Computed properties of AgNiAl (I4mm)

This crystal was built from AgCuAl (Imm2; itself made from Cu by substitution) by replacing Cu by Ni.

The geometry is from PBEsol (420 eV cutoff) under symmetry constraints. Values from the machine-learned potential MACE-MPA-0 and r2SCAN follow a separate relaxation.

Computing times, on virtual CPUs of a shared Intel Xeon (Granite Rapids) server
Method | k-points | One run
PBEsol | 12×12×12 | 41 s on 1 CPU
r2SCAN | 12×12×12 | 72 s on 1 CPU
MACE-MPA-0 | n/a | under 1 s on 1 CPU
One run is the wall time to compute the 3-atom cell from scratch, at fixed geometry with those k-points, plus any analysis of its bands, orbitals and charges, which differs between methods.

The density of states is a broadened average over interpolated bands, and can be 20% or more from the value at the Fermi level itself. The properties listed below are for a state with no moment on Ni. The Fermi velocity is from interpolated bands, which at times puts it 10 to 20% too low.

Formation energy (eV/atom): PBEsol gives −0.260, MACE-MPA-0 gives −0.236, r2SCAN gives −0.213
Volume per atom (Å³): PBEsol gives 13.55, MACE-MPA-0 gives 14.14, r2SCAN gives 13.74
Bulk modulus (GPa): MACE-MPA-0 gives 111
Density of states at E_F (states/eV per atom): PBEsol gives 0.41, r2SCAN gives 0.39
Mean Fermi velocity (10⁵ m/s): PBEsol gives 6.9, r2SCAN gives 7.1

It has no band gap in PBEsol. The force field EAM has no result, as it relaxes the crystal to another structure.

At 0 K, MACE-MPA-0 finds no imaginary vibration in a supercell of 24 atoms.

The crystal is tetragonal (I4mm). Its primitive cell in extended XYZ format, in Å:
3
Lattice="-2.9643 0 0 0 2.9643 0 1.4822 -1.4822 -4.6262" pbc="T T T"
Al -1.482 1.482 -1.355
Ni 0 0 -0.183
Ag 0 0 -3.088